Relaxed structures from a DFT study of Se on O's site in ZnO (P63mc)

They can include metastable forms and reference structures, such as a clean host or a free molecule. Learned potentials proposed many of the starting structures, and made any amorphous part.

A periodic cell (O35SeZn36, charge +2), relaxed in r2SCAN:
72
Lattice="9.7064 0 0 4.8532 8.406 0 0 0 10.4233" pbc="T T T"
O 1.269 1.151 0.078
Zn 3.208 1.927 0.138
Zn 6.423 7.475 0.129
Se 9.939 1.684 1.62
O 6.509 1.841 1.957
O 4.904 4.635 1.95
O 8.135 4.64 1.953
O 11.42 4.675 1.951
O 12.96 7.346 1.95
O 9.748 7.444 1.964
O 3.331 1.834 2.095
O 6.551 7.397 2.087
Zn 7.886 0.701 2.643
Zn 4.933 0.876 2.623
Zn 3.301 3.732 2.621
Zn 6.507 3.717 2.578
Zn 9.79 3.92 2.619
Zn 4.89 6.476 2.612
Zn 8.178 6.478 2.621
Zn 11.331 6.498 2.609
Zn 1.967 0.725 2.95
O 6.489 3.738 4.548
O 4.886 0.914 4.587
O 8.106 0.916 4.564
O 3.276 3.748 4.586
O 9.73 3.729 4.568
O 4.882 6.519 4.579
O 8.139 6.542 4.588
O 11.327 6.545 4.57
O 1.668 0.918 4.866
Zn 6.475 1.894 5.184
Zn 9.678 1.885 5.188
Zn 4.891 4.667 5.244
Zn 8.084 4.675 5.178
Zn 11.38 4.686 5.184
Zn 12.969 7.413 5.189
Zn 3.37 1.936 5.258
Zn 6.499 7.344 5.256
Zn 9.738 7.473 5.261
O 6.372 1.901 7.143
O 8.009 4.734 7.141
O 11.367 4.697 7.139
O 12.939 7.416 7.142
O 3.224 1.903 7.24
O 4.844 4.681 7.208
O 6.439 7.471 7.239
O 9.691 7.483 7.226
Zn 1.592 0.954 7.349
O 9.623 1.917 7.308
Zn 7.901 0.849 7.635
Zn 9.685 3.937 7.635
Zn 6.45 3.742 7.824
Zn 3.236 3.768 7.849
Zn 11.31 6.54 7.827
Zn 4.813 0.931 7.87
Zn 4.828 6.526 7.857
Zn 8.071 6.567 7.86
O 7.913 0.88 9.621
Zn 9.403 2.053 9.56
O 9.674 3.927 9.627
O 4.734 0.961 9.837
O 3.214 3.727 9.816
O 6.474 3.739 9.794
O 4.854 6.575 9.823
O 8.017 6.633 9.826
O 11.301 6.556 9.785
Zn 6.396 1.876 10.408
Zn 4.848 4.681 10.411
Zn 8.052 4.741 10.408
Zn 11.317 4.697 10.407
Zn 9.697 7.483 10.417
Zn 12.916 7.482 10.407

A periodic cell (O35SeZn36, charge +1, atomic moments summing to 0.9 μB), relaxed in r2SCAN:
72
Lattice="9.7064 0 0 4.8532 8.406 0 0 0 10.4233" pbc="T T T"
Zn 4.863 4.676 0.001
Se 9.691 1.852 1.907
O 3.266 1.866 1.97
O 6.419 1.865 1.968
O 4.851 4.667 1.974
O 8.062 4.722 1.963
O 11.341 4.698 1.968
O 6.507 7.415 1.964
O 12.911 7.423 1.968
O 9.714 7.479 1.98
Zn 4.838 0.922 2.617
Zn 3.24 3.74 2.588
Zn 6.473 3.745 2.582
Zn 4.861 6.535 2.583
Zn 8.109 6.543 2.624
Zn 11.303 6.528 2.617
Zn 1.867 0.763 2.764
Zn 7.795 0.76 2.772
Zn 9.691 4.025 2.757
O 4.86 0.933 4.579
O 3.242 3.743 4.561
O 6.472 3.742 4.558
O 4.856 6.539 4.56
O 11.323 6.549 4.579
O 8.106 6.551 4.589
O 1.672 0.911 4.693
O 8.044 0.91 4.688
O 9.711 3.794 4.69
Zn 3.284 1.907 5.249
Zn 9.716 1.874 5.176
Zn 4.859 4.674 5.207
Zn 8.047 4.696 5.246
Zn 11.377 4.696 5.247
Zn 6.469 7.424 5.25
Zn 9.718 7.482 5.247
Zn 6.435 1.911 5.252
Zn 12.956 7.421 5.253
O 3.271 1.892 7.2
O 6.442 1.889 7.203
O 9.711 1.87 7.173
O 4.853 4.671 7.18
O 8.055 4.686 7.197
O 11.362 4.689 7.198
O 6.468 7.435 7.2
O 12.945 7.438 7.203
O 9.71 7.476 7.21
Zn 1.656 0.915 7.697
Zn 8.062 0.918 7.701
Zn 9.709 3.778 7.696
Zn 4.854 0.93 7.845
Zn 3.248 3.744 7.843
Zn 6.458 3.745 7.841
Zn 4.854 6.523 7.843
Zn 8.094 6.54 7.839
Zn 11.32 6.54 7.844
O 1.684 0.908 9.67
O 8.054 0.915 9.679
O 9.717 3.807 9.669
O 4.864 0.939 9.813
O 3.239 3.739 9.816
O 6.484 3.742 9.813
O 4.864 6.548 9.814
O 8.104 6.548 9.801
O 11.332 6.548 9.812
Zn 9.731 1.883 9.978
Zn 3.232 1.862 10.405
Zn 6.494 1.868 10.4
Zn 8.116 4.677 10.407
Zn 11.316 4.672 10.406
Zn 6.49 7.491 10.408
Zn 9.713 7.476 10.419
Zn 12.951 7.493 10.402

A periodic cell (O35SeZn36), relaxed in r2SCAN:
72
Lattice="9.7064 0 0 4.8532 8.406 0 0 0 10.4233" pbc="T T T"
Zn 6.509 1.849 0.01
Zn 4.88 4.672 0.011
Zn 8.139 4.665 0
Se 9.718 1.858 1.911
O 3.311 1.865 1.971
O 6.424 1.857 1.982
O 4.873 4.663 1.982
O 8.076 4.714 1.975
O 11.368 4.713 1.972
O 6.517 7.415 1.967
O 12.922 7.409 1.97
O 9.72 7.466 1.978
Zn 4.862 0.908 2.626
Zn 3.25 3.732 2.582
Zn 6.493 3.724 2.589
Zn 4.866 6.537 2.577
Zn 8.117 6.54 2.625
Zn 11.316 6.535 2.626
Zn 1.88 0.787 2.741
Zn 7.85 0.775 2.758
Zn 9.721 4.012 2.755
O 4.87 0.915 4.595
O 3.264 3.735 4.564
O 6.486 3.734 4.57
O 4.875 6.526 4.56
O 8.124 6.541 4.595
O 11.335 6.536 4.596
O 1.681 0.905 4.688
O 8.056 0.9 4.705
O 9.726 3.79 4.7
Zn 3.29 1.892 5.229
Zn 6.447 1.892 5.245
Zn 9.721 1.866 5.16
Zn 4.875 4.667 5.209
Zn 8.06 4.687 5.244
Zn 11.395 4.682 5.239
Zn 6.485 7.423 5.225
Zn 12.972 7.416 5.242
Zn 9.733 7.47 5.255
O 3.284 1.881 7.188
O 6.451 1.886 7.2
O 9.717 1.861 7.167
O 4.872 4.663 7.186
O 8.065 4.679 7.199
O 11.382 4.676 7.196
O 6.49 7.427 7.185
O 12.967 7.426 7.198
O 9.729 7.464 7.219
Zn 1.663 0.909 7.697
Zn 8.065 0.909 7.702
Zn 9.72 3.768 7.694
Zn 3.267 3.728 7.847
Zn 4.878 6.519 7.843
Zn 8.109 6.531 7.846
Zn 4.866 0.924 7.852
Zn 6.474 3.735 7.859
Zn 11.344 6.527 7.851
O 1.693 0.904 9.66
O 8.051 0.899 9.671
O 9.729 3.803 9.659
O 4.869 0.936 9.814
O 3.256 3.736 9.818
O 6.503 3.729 9.828
O 4.88 6.542 9.814
O 8.112 6.538 9.808
O 11.344 6.537 9.813
Zn 9.723 1.872 9.986
Zn 3.234 1.859 10.418
Zn 11.326 4.66 10.417
Zn 6.501 7.498 10.411
Zn 9.728 7.475 10.418
Zn 12.965 7.489 10.419

A periodic cell (O69SeZn70), relaxed in r2SCAN:
140
Lattice="9.7064 5.604 -5.2116 3.2355 11.208 5.2116 11.3242 -2.802 5.2116" pbc="T T T"
Se 9.701 7.463 -3.292
O 8.016 4.582 -3.245
O 11.379 4.587 -3.245
Zn 6.406 3.667 -2.599
Zn 9.7 3.766 -2.627
Zn 7.805 6.374 -2.485
Zn 11.611 6.376 -2.487
O 1.674 0.907 -0.758
O 6.448 3.727 -0.624
O 12.946 3.734 -0.643
O 16.179 3.733 -0.639
O 9.694 3.755 -0.648
O 14.585 6.533 -0.62
O 12.938 9.338 -0.639
O 11.333 12.167 -0.62
O 8.036 6.508 -0.543
O 11.383 6.51 -0.542
O 9.712 9.403 -0.545
Zn 9.697 1.882 -0.052
Zn 9.709 7.472 -0.078
Zn 3.224 1.852 0.001
Zn 6.465 1.861 0.006
Zn 12.959 1.863 -0.041
Zn 8.072 4.634 0.036
Zn 11.322 4.631 0.025
Zn 17.813 4.65 -0.004
Zn 4.832 4.658 0.011
Zn 14.564 4.659 -0.01
Zn 6.431 7.477 0.037
Zn 12.987 7.49 0.03
Zn 16.212 7.458 0.002
Zn 8.055 10.291 0.023
Zn 11.361 10.303 0.028
Zn 14.553 10.27 -0.014
Zn 12.948 13.113 0.001
O 9.694 1.884 1.923
O 12.965 1.881 1.931
O 9.701 7.469 1.926
O 4.871 -0.946 1.97
O 3.35 1.856 1.974
O 6.516 1.872 1.978
O 16.153 1.856 1.978
O 4.845 4.665 1.984
O 8.074 4.661 2.002
O 11.304 4.657 1.992
O 14.512 4.671 1.962
O 17.682 4.652 1.967
O 1.665 4.773 1.973
O 6.454 7.466 2.003
O 12.947 7.475 2
O 16.188 7.463 1.977
O 19.371 7.557 1.965
O 8.067 10.263 1.99
O 11.328 10.278 1.998
O 14.55 10.269 1.968
O 17.772 10.293 1.952
O 9.681 13.035 1.962
O 16.184 13.043 1.952
O 12.938 13.089 1.977
Zn 11.327 0.973 2.485
Zn 4.943 0.911 2.618
Zn 8.122 0.927 2.601
Zn 14.538 0.921 2.61
Zn 3.215 3.723 2.591
Zn 6.453 3.731 2.616
Zn 9.691 3.726 2.61
Zn 12.916 3.727 2.611
Zn 16.086 3.716 2.614
Zn 4.839 6.524 2.616
Zn 8.094 6.542 2.578
Zn 11.308 6.539 2.574
Zn 14.569 6.53 2.591
Zn 17.819 6.517 2.585
Zn 6.454 9.333 2.611
Zn 9.7 9.325 2.574
Zn 12.94 9.34 2.615
Zn 16.172 9.335 2.577
Zn 19.389 9.408 2.596
Zn 8.066 12.124 2.611
Zn 14.553 12.14 2.577
Zn 17.813 12.149 2.576
Zn 11.32 12.154 2.59
Zn 16.228 14.884 2.598
Zn 21.035 6.86 2.721
O 9.654 -1.897 4.448
O 11.329 0.999 4.452
O 8.115 0.917 4.58
O 14.54 0.921 4.587
O 6.466 3.725 4.591
O 9.702 3.732 4.582
O 12.939 3.739 4.583
O 16.159 3.721 4.588
O 4.841 6.539 4.591
O 8.09 6.539 4.561
O 11.312 6.531 4.555
O 14.564 6.525 4.563
O 17.805 6.519 4.564
O 6.464 9.338 4.582
O 9.693 9.332 4.555
O 12.935 9.336 4.592
O 16.181 9.34 4.562
O 19.414 9.344 4.567
O 3.234 9.372 4.58
O 8.09 12.137 4.583
O 14.561 12.147 4.562
O 21.029 12.146 4.573
O 11.315 12.153 4.562
O 17.813 12.152 4.55
Zn 11.324 -0.931 4.804
Zn 9.73 1.859 5.206
Zn 12.923 1.865 5.212
Zn 8.086 4.674 5.186
Zn 11.317 4.67 5.201
Zn 14.551 4.668 5.217
Zn 12.938 7.445 5.165
Zn 6.473 7.468 5.186
Zn 9.704 7.47 5.191
Zn 16.184 7.458 5.159
Zn 4.857 10.301 5.208
Zn 8.085 10.267 5.201
Zn 11.298 10.284 5.165
Zn 14.56 10.276 5.173
Zn 17.8 10.29 5.17
Zn 21.024 10.283 5.202
Zn 19.42 13.081 5.215
Zn 22.641 13.103 5.207
O 12.945 7.447 7.141
O 16.185 7.456 7.135
O 11.303 10.29 7.14
O 17.817 10.288 7.142
O 11.323 4.691 7.182
O 14.586 4.707 7.189
O 9.717 7.478 7.166
O 14.561 10.277 7.166
Zn 12.909 9.321 7.691
Zn 16.211 9.325 7.699
Zn 12.967 3.824 7.829
Zn 11.328 6.555 7.812
Zn 14.571 6.572 7.813
Zn 9.723 9.334 7.812

A periodic cell (O69SeZn70, charge +2), relaxed in r2SCAN:
140
Lattice="9.7064 5.604 -5.2116 3.2355 11.208 5.2116 11.3242 -2.802 5.2116" pbc="T T T"
Se 9.95 7.305 -3.575
O 8.052 4.525 -3.278
O 11.396 4.561 -3.143
Zn 6.425 3.64 -2.605
Zn 9.707 3.706 -2.592
Zn 7.871 6.306 -2.588
Zn 11.72 6.305 -2.329
O 8.11 6.529 -0.678
O 9.742 9.321 -0.665
O 6.461 3.726 -0.634
O 12.961 3.735 -0.604
O 16.159 3.716 -0.635
O 9.696 3.758 -0.628
O 14.61 6.536 -0.569
O 12.971 9.342 -0.576
O 11.349 12.137 -0.629
O 11.41 6.499 -0.453
Zn 6.43 1.862 0.007
Zn 9.65 1.886 -0.05
Zn 12.991 1.862 -0.036
Zn 4.851 4.659 0.014
Zn 8.073 4.657 0.018
Zn 14.572 4.665 0.031
Zn 17.762 4.657 -0.025
Zn 9.739 7.446 -0.023
Zn 6.489 7.457 0.019
Zn 16.224 7.485 0.045
Zn 8.111 10.249 0.005
Zn 11.355 10.278 0.02
Zn 12.96 13.075 0.008
O 1.283 1.133 0.09
Zn 3.244 1.917 0.145
Zn 11.327 4.591 0.072
Zn 13.025 7.501 0.095
Zn 14.585 10.284 0.058
O 9.656 1.925 1.923
O 13.024 1.908 1.935
O 9.707 7.462 1.95
O 4.867 -0.936 1.989
O 6.514 1.887 1.973
O 16.194 1.858 1.974
O 11.322 4.641 2.03
O 17.79 4.639 1.952
O 1.74 4.743 1.96
O 4.873 4.666 1.984
O 8.069 4.697 1.979
O 14.583 4.677 1.997
O 6.48 7.48 1.985
O 16.231 7.478 2.027
O 19.446 7.468 1.962
O 11.322 10.25 1.989
O 8.079 10.257 1.975
O 14.575 10.257 2.048
O 17.783 10.25 2.008
O 9.671 13.007 1.964
O 16.195 13.031 1.983
O 12.951 13.05 1.987
O 3.374 1.853 2.094
O 12.97 7.473 2.057
Zn 11.336 1.154 2.427
Zn 8.109 0.939 2.606
Zn 14.584 0.943 2.624
Zn 6.477 3.739 2.634
Zn 16.163 3.716 2.622
Zn 9.667 3.77 2.632
Zn 12.969 3.764 2.627
Zn 4.881 6.518 2.625
Zn 11.324 6.53 2.584
Zn 14.604 6.538 2.612
Zn 17.847 6.503 2.595
Zn 8.096 6.551 2.623
Zn 21.13 6.805 2.628
Zn 6.479 9.328 2.631
Zn 9.698 9.317 2.594
Zn 12.936 9.342 2.643
Zn 19.418 9.349 2.585
Zn 8.068 12.103 2.638
Zn 11.318 12.126 2.577
Zn 14.569 12.138 2.629
Zn 17.83 12.125 2.581
Zn 16.269 14.858 2.646
Zn 4.995 0.901 2.676
Zn 3.286 3.74 2.671
Zn 16.186 9.328 2.696
Zn 11.07 -0.777 4.322
O 9.573 -1.945 4.4
O 11.327 1.102 4.421
O 8.118 0.922 4.584
O 14.547 0.903 4.596
O 6.472 3.734 4.608
O 16.203 3.718 4.59
O 9.679 3.773 4.601
O 12.965 3.755 4.593
O 4.865 6.535 4.603
O 11.305 6.532 4.564
O 14.584 6.522 4.585
O 17.832 6.51 4.57
O 8.07 6.564 4.596
O 9.66 9.34 4.566
O 12.917 9.338 4.642
O 19.438 9.3 4.561
O 3.25 9.362 4.597
O 6.412 9.4 4.607
O 17.824 12.133 4.558
O 21.025 12.104 4.564
O 7.996 12.152 4.612
O 11.278 12.154 4.551
O 14.553 12.162 4.628
O 16.172 9.347 4.735
Zn 9.7 1.911 5.201
Zn 12.957 1.889 5.2
Zn 8.065 4.701 5.235
Zn 11.328 4.67 5.196
Zn 14.588 4.659 5.222
Zn 12.94 7.42 5.155
Zn 16.21 7.396 5.181
Zn 6.459 7.503 5.22
Zn 9.707 7.473 5.2
Zn 21.047 10.246 5.202
Zn 8.069 10.276 5.227
Zn 11.264 10.294 5.161
Zn 14.502 10.306 5.194
Zn 17.881 10.291 5.171
Zn 19.437 13.064 5.208
Zn 22.629 13.059 5.174
Zn 4.815 10.247 5.331
O 12.955 7.389 7.134
O 11.262 10.308 7.134
O 11.342 4.638 7.176
O 14.623 4.691 7.195
O 9.731 7.461 7.175
O 16.188 7.465 7.195
O 17.816 10.291 7.185
Zn 16.179 9.352 7.31
O 14.514 10.318 7.336
Zn 12.782 9.235 7.612
Zn 13.003 3.801 7.815
Zn 11.323 6.498 7.806
Zn 14.576 6.534 7.835
Zn 9.703 9.313 7.819

A periodic cell (O35SeZn36, charge +2), relaxed in r2SCAN:
72
Lattice="9.7064 0 0 4.8532 8.406 0 0 0 10.4233" pbc="T T T"
Zn 6.529 1.866 0.042
Zn 8.126 4.634 0.042
Zn 4.864 4.675 0.015
Zn 11.347 4.692 0.011
Zn 12.94 7.455 0.008
Zn 2.321 0.526 1.663
O 3.554 1.933 1.777
O 6.583 7.152 1.776
O 6.614 1.84 2.015
O 8.181 4.55 2.013
O 4.881 4.651 1.973
O 11.348 4.676 1.978
O 12.947 7.439 1.976
O 9.685 7.484 1.969
Zn 5.001 0.929 2.635
Zn 3.256 3.72 2.563
Zn 6.489 3.72 2.603
Zn 8.174 6.399 2.636
Zn 4.879 6.524 2.56
Zn 11.323 6.533 2.578
Zn 7.978 0.768 2.833
Zn 9.788 3.889 2.822
Se 10.298 1.513 2.878
O 3.151 3.768 4.538
O 4.781 6.602 4.535
O 11.266 6.578 4.548
O 4.733 0.973 4.576
O 1.304 1.115 4.562
O 6.404 3.778 4.569
O 7.997 6.622 4.576
O 7.937 0.97 4.792
O 9.61 3.854 4.785
Zn 4.784 4.718 5.142
Zn 3.15 1.939 5.177
Zn 6.369 7.513 5.173
Zn 9.663 7.5 5.193
Zn 6.311 1.954 5.271
Zn 11.302 4.748 5.255
Zn 7.944 4.768 5.268
Zn 12.868 7.466 5.261
Zn 9.401 2.053 5.52
O 3.195 1.88 7.148
O 4.835 4.678 7.114
O 6.436 7.5 7.147
O 6.42 1.916 7.227
O 8.017 4.677 7.223
O 11.294 4.701 7.209
O 9.682 7.475 7.15
O 12.893 7.472 7.214
O 9.677 1.879 7.439
Zn 3.218 3.783 7.749
Zn 1.653 0.912 7.81
Zn 4.828 0.919 7.76
Zn 7.958 0.901 7.839
Zn 9.663 3.853 7.835
Zn 4.801 6.524 7.751
Zn 8.075 6.551 7.757
Zn 11.273 6.555 7.847
Zn 6.403 3.767 7.875
O 4.967 0.903 9.727
O 3.243 3.815 9.716
O 4.8 6.507 9.718
O 8.179 6.463 9.726
O 8.132 0.917 9.83
O 6.487 3.733 9.845
O 9.749 3.725 9.827
O 11.329 6.541 9.806
O 1.754 0.865 9.909
Zn 9.785 1.837 9.937
Zn 3.461 1.995 10.202
Zn 6.486 7.235 10.196
Zn 9.722 7.472 10.41

A periodic cell (O35SeZn36, charge +2), relaxed in HSE06:
72
Lattice="9.7064 0 0 4.8532 8.406 0 0 0 10.4233" pbc="T T T"
Zn 9.691 7.488 -0.001
O 1.244 1.161 0.112
Zn 3.221 1.939 0.149
Zn 6.415 7.453 0.15
Se 9.971 1.688 1.627
O 11.418 4.683 1.944
O 12.96 7.36 1.948
O 6.511 1.841 1.956
O 4.903 4.64 1.955
O 8.134 4.641 1.953
O 9.743 7.449 1.973
O 3.333 1.837 2.101
O 6.552 7.394 2.102
Zn 7.902 0.717 2.638
Zn 4.937 0.885 2.626
Zn 3.299 3.737 2.619
Zn 6.507 3.716 2.581
Zn 9.794 3.938 2.614
Zn 4.884 6.482 2.617
Zn 8.177 6.475 2.629
Zn 11.337 6.508 2.598
Zn 1.979 0.72 2.958
O 4.882 0.907 4.592
O 8.109 0.922 4.566
O 3.272 3.742 4.585
O 6.486 3.734 4.551
O 9.73 3.728 4.561
O 4.873 6.513 4.584
O 8.132 6.536 4.596
O 11.327 6.541 4.562
O 1.666 0.911 4.869
Zn 6.469 1.89 5.179
Zn 9.68 1.889 5.182
Zn 4.885 4.659 5.236
Zn 8.08 4.669 5.176
Zn 11.38 4.685 5.177
Zn 12.962 7.417 5.182
Zn 3.368 1.929 5.252
Zn 6.49 7.335 5.255
Zn 9.735 7.463 5.255
O 6.384 1.899 7.142
O 8.021 4.732 7.141
O 11.364 4.7 7.136
O 12.937 7.42 7.138
O 3.225 1.902 7.234
O 4.841 4.68 7.206
O 6.439 7.466 7.238
O 9.686 7.487 7.224
Zn 1.6 0.946 7.312
O 9.634 1.91 7.312
Zn 7.91 0.847 7.644
Zn 9.691 3.931 7.645
Zn 6.454 3.748 7.816
Zn 11.308 6.546 7.818
Zn 4.817 0.938 7.868
Zn 3.233 3.767 7.851
Zn 4.827 6.527 7.856
Zn 8.071 6.567 7.865
Zn 9.408 2.044 9.541
O 7.921 0.884 9.629
O 9.668 3.911 9.633
O 4.736 0.965 9.838
O 3.21 3.729 9.821
O 6.468 3.742 9.789
O 4.852 6.574 9.825
O 8.013 6.631 9.835
O 11.294 6.559 9.78
Zn 6.402 1.878 10.404
Zn 4.844 4.682 10.413
Zn 8.049 4.733 10.404
Zn 11.309 4.697 10.396
Zn 12.914 7.479 10.4

A periodic cell (O35SeZn36), relaxed in HSE06:
72
Lattice="9.7064 0 0 4.8532 8.406 0 0 0 10.4233" pbc="T T T"
Zn 4.862 4.677 0.018
Zn 9.713 7.477 0.003
Se 9.698 1.859 1.906
O 3.297 1.868 1.97
O 6.41 1.867 1.97
O 4.856 4.671 1.987
O 8.061 4.721 1.97
O 11.355 4.721 1.97
O 6.503 7.421 1.97
O 12.911 7.418 1.97
O 9.707 7.471 1.986
Zn 4.852 0.919 2.618
Zn 3.233 3.733 2.588
Zn 6.477 3.732 2.587
Zn 4.854 6.545 2.587
Zn 8.099 6.542 2.62
Zn 11.312 6.542 2.618
Zn 1.871 0.789 2.745
Zn 7.833 0.785 2.745
Zn 9.707 4.022 2.743
O 4.858 0.927 4.59
O 3.246 3.743 4.572
O 6.47 3.743 4.571
O 4.858 6.536 4.571
O 8.101 6.545 4.591
O 11.319 6.546 4.59
O 1.673 0.909 4.69
O 8.042 0.908 4.689
O 9.711 3.797 4.689
Zn 9.711 1.871 5.141
Zn 3.28 1.901 5.234
Zn 6.438 1.901 5.234
Zn 4.859 4.675 5.207
Zn 8.05 4.692 5.234
Zn 11.374 4.693 5.234
Zn 6.47 7.428 5.235
Zn 12.953 7.428 5.235
Zn 9.711 7.476 5.236
O 3.272 1.892 7.191
O 6.44 1.893 7.191
O 9.708 1.869 7.153
O 4.857 4.672 7.186
O 8.055 4.688 7.191
O 11.363 4.689 7.191
O 6.47 7.434 7.191
O 12.947 7.433 7.191
O 9.709 7.473 7.205
Zn 1.649 0.918 7.697
Zn 8.06 0.918 7.698
Zn 9.709 3.771 7.696
Zn 4.856 0.931 7.852
Zn 3.25 3.744 7.852
Zn 6.462 3.743 7.852
Zn 4.855 6.526 7.852
Zn 8.093 6.54 7.85
Zn 11.323 6.541 7.852
O 1.675 0.91 9.663
O 8.045 0.909 9.664
O 9.713 3.801 9.663
O 4.86 0.936 9.815
O 3.241 3.74 9.822
O 6.48 3.738 9.823
O 4.859 6.547 9.822
O 8.097 6.544 9.813
O 11.329 6.544 9.815
Zn 9.715 1.875 9.993
Zn 3.225 1.859 10.415
Zn 6.498 1.858 10.416
Zn 8.117 4.666 10.415
Zn 11.311 4.667 10.415
Zn 6.481 7.501 10.415
Zn 12.946 7.501 10.416

A periodic cell (O35SeZn36, charge +1, net moment 1 μB), relaxed in HSE06:
72
Lattice="9.7064 0 0 4.8532 8.406 0 0 0 10.4233" pbc="T T T"
Zn 4.861 4.676 0.004
Se 9.71 1.85 1.878
O 3.237 1.861 1.971
O 6.46 1.869 1.97
O 4.844 4.661 1.98
O 8.058 4.726 1.963
O 11.325 4.682 1.968
O 6.504 7.413 1.963
O 12.932 7.445 1.969
O 9.725 7.487 1.983
Zn 4.843 0.937 2.602
Zn 3.235 3.741 2.601
Zn 6.471 3.759 2.595
Zn 4.868 6.525 2.594
Zn 8.115 6.55 2.615
Zn 11.316 6.525 2.605
Zn 1.881 0.73 2.778
Zn 7.76 0.731 2.808
Zn 9.672 4.051 2.768
O 4.864 0.938 4.564
O 3.245 3.742 4.569
O 6.473 3.745 4.566
O 4.862 6.535 4.567
O 11.329 6.549 4.568
O 8.11 6.552 4.58
O 1.664 0.912 4.687
O 8.054 0.914 4.688
O 9.71 3.788 4.685
Zn 3.285 1.903 5.239
Zn 6.432 1.913 5.247
Zn 9.718 1.877 5.187
Zn 4.859 4.674 5.214
Zn 8.047 4.702 5.24
Zn 11.375 4.698 5.237
Zn 6.476 7.419 5.243
Zn 12.96 7.415 5.248
Zn 9.721 7.483 5.229
O 3.272 1.89 7.19
O 6.447 1.891 7.196
O 9.712 1.87 7.182
O 4.857 4.673 7.188
O 8.059 4.691 7.191
O 11.362 4.691 7.188
O 6.475 7.436 7.192
O 12.951 7.439 7.196
O 9.718 7.48 7.196
Zn 1.661 0.912 7.702
Zn 8.057 0.915 7.709
Zn 9.71 3.785 7.699
Zn 4.857 0.931 7.847
Zn 3.25 3.745 7.841
Zn 6.464 3.749 7.845
Zn 4.861 6.525 7.847
Zn 8.104 6.546 7.839
Zn 11.324 6.542 7.845
O 1.676 0.91 9.68
O 8.055 0.915 9.69
O 9.714 3.801 9.675
O 4.863 0.941 9.819
O 3.241 3.74 9.818
O 6.482 3.742 9.82
O 4.863 6.546 9.821
O 8.107 6.549 9.805
O 11.333 6.546 9.816
Zn 9.723 1.881 9.921
Zn 3.232 1.865 10.388
Zn 6.492 1.869 10.385
Zn 8.112 4.678 10.401
Zn 11.318 4.671 10.392
Zn 6.489 7.488 10.401
Zn 9.718 7.479 10.417
Zn 12.951 7.489 10.391

A periodic cell (O35SeZn36, charge +2), relaxed in DD-RSH-CAM:
72
Lattice="9.7064 0 0 4.8532 8.406 0 0 0 10.4233" pbc="T T T"
Zn 9.688 7.488 0
O 1.248 1.156 0.118
Zn 3.236 1.946 0.156
Zn 6.414 7.435 0.157
Se 9.991 1.68 1.617
O 11.41 4.69 1.948
O 6.508 1.842 1.959
O 4.898 4.642 1.958
O 8.131 4.645 1.956
O 12.954 7.369 1.952
O 9.739 7.451 1.977
O 3.334 1.839 2.105
O 6.549 7.393 2.106
Zn 7.9 0.722 2.644
Zn 4.937 0.89 2.622
Zn 3.292 3.741 2.619
Zn 6.503 3.717 2.581
Zn 9.79 3.956 2.625
Zn 4.877 6.485 2.618
Zn 8.171 6.476 2.626
Zn 11.339 6.513 2.594
Zn 1.992 0.714 2.961
O 4.88 0.908 4.589
O 8.106 0.922 4.573
O 3.271 3.745 4.586
O 6.485 3.733 4.555
O 9.729 3.731 4.57
O 4.868 6.511 4.585
O 8.128 6.536 4.592
O 11.327 6.54 4.561
O 1.664 0.911 4.873
Zn 3.365 1.932 5.246
Zn 6.465 1.889 5.18
Zn 9.676 1.89 5.184
Zn 4.883 4.659 5.235
Zn 8.077 4.672 5.178
Zn 11.38 4.687 5.182
Zn 6.485 7.334 5.25
Zn 12.959 7.416 5.186
Zn 9.733 7.463 5.251
O 6.389 1.896 7.143
O 8.026 4.73 7.142
O 11.361 4.701 7.14
O 12.934 7.422 7.141
O 3.229 1.903 7.223
O 4.841 4.68 7.207
O 6.44 7.462 7.227
O 9.684 7.488 7.224
Zn 1.609 0.94 7.275
O 9.643 1.905 7.321
Zn 7.915 0.848 7.647
Zn 9.693 3.927 7.648
Zn 6.454 3.748 7.813
Zn 3.232 3.766 7.848
Zn 11.307 6.547 7.818
Zn 4.817 0.941 7.865
Zn 4.828 6.529 7.852
Zn 8.069 6.567 7.863
Zn 9.422 2.035 9.529
O 7.927 0.887 9.624
O 9.668 3.902 9.627
O 4.743 0.966 9.839
O 3.208 3.731 9.822
O 6.467 3.741 9.789
O 4.849 6.573 9.825
O 8.015 6.623 9.837
O 11.294 6.559 9.782
Zn 6.411 1.877 10.403
Zn 4.844 4.681 10.414
Zn 8.054 4.723 10.403
Zn 11.305 4.697 10.395
Zn 12.912 7.481 10.399
